Crystal record: LaCoF6 (Fm-3m)

LaCoF6 was derived from LaFeF6 (Fm-3m) by replacing Fe by Co.

Method
Structure relaxed by PBEsol in our DFT code. Relaxed separately: the machine-learned potential PET-OMat-S and r2SCAN (our DFT code).

Computing times, on virtual CPUs of a shared AMD EPYC server
Method | k-points | One run
PBEsol (our DFT code) | 7×7×7 | 25 s on 1 CPU
r2SCAN (our DFT code) | 7×7×7 | 31 s on 1 CPU
PET-OMat-S | n/a | 1 s on 1 CPU
One run is the wall time to compute the 8-atom cell from scratch, at fixed geometry with those k-points, plus any analysis of its bands, orbitals and charges, which differs between methods.

PBEsol often misses the gap of magnetic compounds like this one. The density of states is a broadened average over interpolated bands, and can be 20% or more from the value at the Fermi level itself. Bulk LaCoF6 was computed with parallel spins. At its relaxed geometry under PBEsol, the lower of two antiparallel starts ends within 15 meV per magnetic atom, so the true order is left open.

Properties
Property | PBEsol | PET-OMat-S | r2SCAN
Formation energy (eV/atom) | −2.856 | n/a | −3.182
Spin moment per atom (μB) | 0.50 | n/a | 0.50
Volume per atom (Å³) | 18.84 | 19.30 | 19.05
Bulk modulus (GPa) | 80 | n/a | n/a
Density of states at E_F (states/eV per atom) | 0.98 | n/a | 1.00
Shear modulus (GPa) | 26 | n/a | n/a
Highest phonon at Γ (cm⁻¹) | 595 | 400 | 630

It has no band gap in PBEsol, and the states at the Fermi level are mainly Co d. The hybrid HSE06 in our DFT code has no result, as its electronic state failed the program's own checks. The hybrid HSE06 in the program VASP has no result, as it failed a test of convergence.

Stability
At 0 K, PBEsol finds a vibration that is very soft or unstable.

Structure
The crystal is cubic (Fm-3m). Its primitive cell in extended XYZ format, in Å:
8
Lattice="0 4.2242 4.2242 4.2242 0 4.2242 4.2242 4.2242 0" pbc="T T T"
F 2.311 4.224 4.224
F 6.137 4.224 4.224
F 4.224 2.311 4.224
F 4.224 6.137 4.224
F 4.224 4.224 2.311
F 4.224 4.224 6.137
Co 4.224 4.224 4.224
La 0 0 0